Relaxed structures: Zn6S2Se3Te

One point defect at a time was put into Zn6S2Se3Te: Zn vacancy (site 2 of 3); Zn vacancy (site 3 of 3). The perfect cell has 24 atoms. Its lattice was held, and the atoms relaxed.

Zn6S2Se3Te (P-4m2), relaxed in r2SCAN:
{"group": "P-4m2", "cell": {"a": 4.006, "c": 16.848}, "sites": [["S", "2f", 0.5, 0.5, 0.341], ["Se", "1d", 0, 0, 0.5], ["Se", "2e", 0, 0, 0.1817], ["Te", "1b", 0.5, 0.5, 0], ["Zn", "2g", 0, 0.5, 0.2658], ["Zn", "2g", 0, 0.5, 0.5837], ["Zn", "2g", 0, 0.5, 0.9025]]}

Zn6S2Se3Te (P-4m2), relaxed in PBEsol:
{"group": "P-4m2", "cell": {"a": 3.98, "c": 16.75}, "sites": [["S", "2f", 0.5, 0.5, 0.3409], ["Se", "1d", 0, 0, 0.5], ["Se", "2e", 0, 0, 0.1816], ["Te", "1b", 0.5, 0.5, 0], ["Zn", "2g", 0, 0.5, 0.2658], ["Zn", "2g", 0, 0.5, 0.5839], ["Zn", "2g", 0, 0.5, 0.9025]]}

Zn6S2Se3Te (P-4m2), relaxed in r2SCAN+D3(BJ)-ATM:
{"group": "P-4m2", "cell": {"a": 3.991, "c": 16.775}, "sites": [["S", "2f", 0.5, 0.5, 0.341], ["Se", "1d", 0, 0, 0.5], ["Se", "2e", 0, 0, 0.1818], ["Te", "1b", 0.5, 0.5, 0], ["Zn", "2g", 0, 0.5, 0.2659], ["Zn", "2g", 0, 0.5, 0.5838], ["Zn", "2g", 0, 0.5, 0.9024]]}

A neutral Zn vacancy (site 2 of 3) in Zn6S2Se3Te (P-4m2), 24-atom cell, relaxed in r2SCAN (doubtful: the cell, or its vacuum, may be too small for this result):
23
Lattice="-4.0063 4.0063 0 -4.0063 -4.0063 0 4.0063 0 16.8483" pbc="T T T"
Zn -4.006 2.003 2.725
Se -4.006 -0.224 3.03
Se 0 0.224 3.03
Zn -6.009 0 4.467
Zn -2.003 0 4.467
S -1.988 -2.003 5.746
S -2.018 2.003 5.746
Zn -4.006 -2.003 6.973
Zn -4.006 2.003 7.01
Se -4.006 -0.012 8.396
Se 0 0.012 8.396
Zn -2.003 0 9.787
Zn 2.003 0 9.787
S -1.972 -2.003 11.048
S -2.034 2.003 11.048
Zn 0 2.003 12.219
Zn 0 -2.003 12.368
Se -4.006 -0.079 13.7
Se 0 0.079 13.7
Zn -2.003 0 15.114
Zn 2.003 0 15.114
Te -1.403 -2.003 16.758
Te 1.403 -2.003 16.758

A neutral Zn vacancy (site 2 of 3) in Zn6S2Se3Te (P-4m2), 24-atom cell, relaxed in PBEsol (doubtful: the cell, or its vacuum, may be too small for this result):
23
Lattice="-3.9804 3.9804 0 -3.9804 -3.9804 0 3.9804 0 16.7501" pbc="T T T"
Zn -3.98 1.99 2.672
Se -3.98 -0.246 2.972
Se 0 0.246 2.972
Zn -5.971 0 4.412
Zn -1.99 0 4.412
S -1.975 -1.99 5.688
S -2.006 1.99 5.688
Zn -3.98 -1.99 6.916
Zn -3.98 1.99 6.953
Se -3.98 -0.012 8.34
Se 0 0.012 8.34
Zn -1.99 0 9.735
Zn 1.99 0 9.735
S -1.959 -1.99 10.994
S -2.022 1.99 10.994
Zn 0 1.99 12.163
Zn 0 -1.99 12.316
Se -3.98 -0.077 13.647
Se 0 0.077 13.647
Zn -1.99 0 15.06
Zn 1.99 0 15.06
Te -1.399 -1.99 16.7
Te 1.399 -1.99 16.7

A neutral Zn vacancy (site 2 of 3) in Zn6S2Se3Te (P-4m2), 24-atom cell, relaxed in r2SCAN+D3(BJ)-ATM (doubtful: the cell, or its vacuum, may be too small for this result):
23
Lattice="-3.9908 3.9908 0 -3.9908 -3.9908 0 3.9908 0 16.7746" pbc="T T T"
Zn -3.991 1.995 2.657
Se -3.991 -0.228 2.997
Se 0 0.228 2.997
Zn -5.986 0 4.432
Zn -1.995 0 4.432
S -1.98 -1.995 5.709
S -2.011 1.995 5.709
Zn -3.991 -1.995 6.934
Zn -3.991 1.995 6.972
Se -3.991 -0.012 8.357
Se 0 0.012 8.357
Zn -1.995 0 9.747
Zn 1.995 0 9.747
S -1.964 -1.995 11.007
S -2.027 1.995 11.007
Zn 0 1.995 12.173
Zn 0 -1.995 12.326
Se -3.991 -0.079 13.656
Se 0 0.079 13.656
Zn -1.995 0 15.068
Zn 1.995 0 15.068
Te -1.404 -1.995 16.713
Te 1.404 -1.995 16.713

A neutral Zn vacancy (site 3 of 3) in Zn6S2Se3Te (P-4m2), 24-atom cell, spin-polarized, relaxed in r2SCAN:
23
Lattice="-4.0063 4.0063 0 -4.0063 -4.0063 0 4.0063 0 16.8483" pbc="T T T"
Zn -4.006 -2.003 1.673
Zn -4.006 2.003 1.673
Se -3.997 0 3.066
Se -0.01 0 3.066
Zn -6.009 0 4.509
Zn -2.003 0 4.549
S -2.003 -2.022 5.752
S -2.003 2.022 5.752
Zn -4.006 -2.003 7.083
Zn -4.006 2.003 7.083
Se -3.904 0 8.433
Se -0.103 0 8.433
Zn -2.003 0 10.013
S -2.003 -2.016 11.094
S -2.003 2.016 11.094
Zn 0 -2.003 12.235
Zn 0 2.003 12.235
Se -4.01 0 13.767
Se 0.004 0 13.767
Zn -2.003 0 15.115
Zn 2.003 0 15.127
Te -2.003 -1.999 16.835
Te -2.003 1.999 16.835

A neutral Zn vacancy (site 3 of 3) in Zn6S2Se3Te (P-4m2), 24-atom cell, spin-polarized, relaxed in PBEsol:
23
Lattice="-3.9804 3.9804 0 -3.9804 -3.9804 0 3.9804 0 16.7501" pbc="T T T"
Zn -3.98 -1.99 1.667
Zn -3.98 1.99 1.667
Se -3.977 0 3.055
Se -0.003 0 3.055
Zn -5.971 0 4.523
Zn -1.99 0 4.532
S -1.99 -1.993 5.747
S -1.99 1.993 5.747
Zn -3.98 -1.99 7.08
Zn -3.98 1.99 7.08
Se -4.01 0 8.443
Se 0.029 0 8.443
Zn -1.99 0 9.854
S -1.99 -1.992 10.994
S -1.99 1.992 10.994
Zn 0 -1.99 12.138
Zn 0 1.99 12.138
Se -3.985 0 13.661
Se 0.004 0 13.661
Zn -1.99 0 15.017
Zn 1.99 0 15.028
Te -1.99 -1.987 16.724
Te -1.99 1.987 16.724

A neutral Zn vacancy (site 3 of 3) in Zn6S2Se3Te (P-4m2), 24-atom cell, spin-polarized, relaxed in r2SCAN+D3(BJ)-ATM:
23
Lattice="-3.9908 3.9908 0 -3.9908 -3.9908 0 3.9908 0 16.7746" pbc="T T T"
Zn -3.991 -1.995 1.667
Zn -3.991 1.995 1.667
Se -3.984 0 3.058
Se -0.007 0 3.058
Zn -5.986 0 4.505
Zn -1.995 0 4.535
S -1.995 -2.009 5.742
S -1.995 2.009 5.742
Zn -3.991 -1.995 7.071
Zn -3.991 1.995 7.071
Se -3.932 0 8.424
Se -0.059 0 8.424
Zn -1.995 0 9.944
S -1.995 -2.018 11.023
S -1.995 2.018 11.023
Zn 0 -1.995 12.165
Zn 0 1.995 12.165
Se -3.993 0 13.692
Se 0.002 0 13.692
Zn -1.995 0 15.043
Zn 1.995 0 15.051
Te -1.995 -1.993 16.757
Te -1.995 1.993 16.757
